Computed properties of AuPbAs (P3m1)

AuPbAs was modelled from HgSbAs (P3m1) by replacing Hg by Au, then replacing Sb by Pb.

Structure relaxed by r2SCAN in our DFT code. Also run on that structure: RPA@r2SCAN (VASP). Relaxed separately: the hybrid HSE06 (our DFT code) and PBEsol (our DFT code).

Computing times, on virtual CPUs of a shared AMD EPYC server
Method | k-points | One run
r2SCAN (our DFT code) | 12×12×8 | 64 s on 1 CPU
PBEsol (our DFT code) | 12×12×8 | 36 s on 1 CPU
r2SCAN+SOC (VASP) | 12×12×8 | not given
rMS-RPBEl (VASP) | 12×12×8 | not given
HSE06 (our DFT code) | 10×10×7 | 64 s on 4 CPUs
RPA@r2SCAN (VASP) | n/a | not given
One run is the wall time to compute the 3-atom cell from scratch, at fixed geometry with those k-points, plus any analysis of its bands, orbitals and charges, which differs between methods. The RPA's time for a cell covers about twenty starts of its program, on the primitive cell and several k-meshes, which count as one run.

The RPA's numerical error is about 5 meV per atom in a crystal with a clear gap and 15 in one without, or at times three times that, so it doesn't resolve smaller differences. The Fermi velocity is from interpolated bands, which at times puts it 10 to 20% too low. HSE06 tends to make a metal's bands too wide and its moments too large, so a GGA is often nearer to measurement. The density of states is a broadened average over interpolated bands, and can be 20% or more from the value at the Fermi level itself.

The crystal is trigonal (P3m1). Its primitive cell in POSCAR format:
AuPbAs
1.0
4.3698 0 0
-2.1849 3.7843 0
0 0 4.4386
As Pb Au
1 1 1
Direct
0.6667 0.3333 0.817
0.3333 0.6667 0.3093
0 0 0.9066

At 0 K, r2SCAN finds no imaginary vibration at the zone centre.

Property | Method and value
Formation energy (eV/atom) | r2SCAN gives −0.080, HSE06 gives −0.055, PBEsol gives −0.048, RPA@r2SCAN gives −0.025
Volume per atom (Å³) | r2SCAN gives 24.47, HSE06 gives 24.32, PBEsol gives 23.59
Bulk modulus (GPa) | HSE06 gives 61, PBEsol gives 69
Density of states at E_F (states/eV per atom) | r2SCAN gives 0.18, HSE06 gives 0.16, PBEsol gives 0.20
Shear modulus (GPa) | PBEsol gives 20
Debye temperature from elasticity (K) | PBEsol gives 155
Highest phonon at Γ (cm⁻¹) | r2SCAN gives 160, HSE06 gives 169, PBEsol gives 176
Mean Fermi velocity (10⁵ m/s) | r2SCAN gives 9.9, HSE06 gives 10.7, PBEsol gives 9.4

It has no band gap in r2SCAN, and the states at the Fermi level are mainly As p and Pb p. It has none in HSE06 either. The machine-learned potential SevenNet-l3i5 disagrees on the Debye temperature from elasticity, giving 90 K.